Relaxed structures: Ge5Si

In Ge5Si, every Si atom was replaced by C or Sn. Each began in the structure of Ge5Si, and the atoms and the lattice relaxed within its symmetry.

Ge5C (P3m1), relaxed in PBEsol (GPAW):
{"group": "P3m1", "cell": {"a": 3.774, "c": 9.359}, "sites": [["C", "1a", 0, 0, 0.0872], ["Ge", "1a", 0, 0, 0.3004], ["Ge", "1b", "1/3", "2/3", 0.0286], ["Ge", "1b", "1/3", "2/3", 0.7656], ["Ge", "1c", "2/3", "1/3", 0.4043], ["Ge", "1c", "2/3", "1/3", 0.664]]}

Ge5Sn (P3m1), relaxed in PBEsol (GPAW):
{"group": "P3m1", "cell": {"a": 4.124, "c": 10.119}, "sites": [["Ge", "1a", 0, 0, 0.3455], ["Ge", "1b", "1/3", "2/3", 0.7438], ["Ge", "1b", "1/3", "2/3", 0.9866], ["Ge", "1c", "2/3", "1/3", 0.4229], ["Ge", "1c", "2/3", "1/3", 0.6669], ["Sn", "1a", 0, 0, 0.0843]]}
